Pt2SeO (P4/mmm)

Pt2SeO was derived from PtS (P42/mmc) by relaxing it anew from the rocksalt structure, then replacing 50% of the S by Se in an ordered pattern, then replacing S by O.

We optimised the atoms and lattice with plane-wave r2SCAN in VASP, keeping the symmetry. We then ran RPA@r2SCAN (VASP) on the result. For comparison we relaxed it with PBEsol (VASP).

Computing times, on virtual CPUs of a shared Intel Xeon server
Method | k-points | One run
r2SCAN (VASP) | 10×10×7 | not given
r2SCAN (GPAW) | 10×10×7 | 84 s on 6 CPUs
PBEsol (VASP) | 10×10×7 | not given
MVS (VASP) | 10×10×7 | not given
TPSS (VASP) | 10×10×7 | not given
RPA@r2SCAN (VASP) | n/a | not given
One run is the wall time to compute the 4-atom cell from scratch, at fixed geometry with those k-points, plus any analysis of its bands, orbitals and charges, which differs between methods. The RPA's time for a cell covers about twenty starts of its program, on the primitive cell and several k-meshes, which count as one run.

A machine-learned potential finds that this structure, once disturbed, distorts and gains at least 469 meV per atom. The RPA's numerical error is about 5 meV per atom in a crystal with a clear gap and 15 in one without, or at times three times that, so it doesn't resolve smaller differences. The Fermi velocity is from interpolated bands, which at times puts it 10 to 20% too low. The density of states is a broadened average over interpolated bands, and can be 20% or more from the value at the Fermi level itself.

The crystal is tetragonal (P4/mmm). Its primitive cell in POSCAR format:
Pt2SeO
1.0
2.5005 0 2.5005
2.5005 0 -2.5005
0 4.8866 0
Pt O Se
2 1 1
Direct
0 0 0
0.5 0.5 0.5
0 0 0.5
0.5 0.5 0

At 0 K, PBEsol finds almost no stiffness against one strain. In r2SCAN it is unstable against its elements.

Method | Formation energy (eV/atom) | Volume per atom (Å³) | Density of states at E_F (states/eV per atom) | Mean Fermi velocity (10⁵ m/s)
r2SCAN | 0.344 | 15.28 | 0.57 | 7.5
PBEsol | 0.375 | 14.97 | 0.61 | 7.3
RPA@r2SCAN | 0.405 | n/a | n/a | n/a

It has no band gap in r2SCAN, and the states at the Fermi level are mainly Pt d. Local-orbital AM05 in the program SIESTA disagrees on the formation energy, giving 0.533 eV/atom. The hybrid HSE06 in the program VASP has no result, as it failed a test of convergence. The hybrid sX-LDA in the program VASP has no result, as it failed a test of convergence.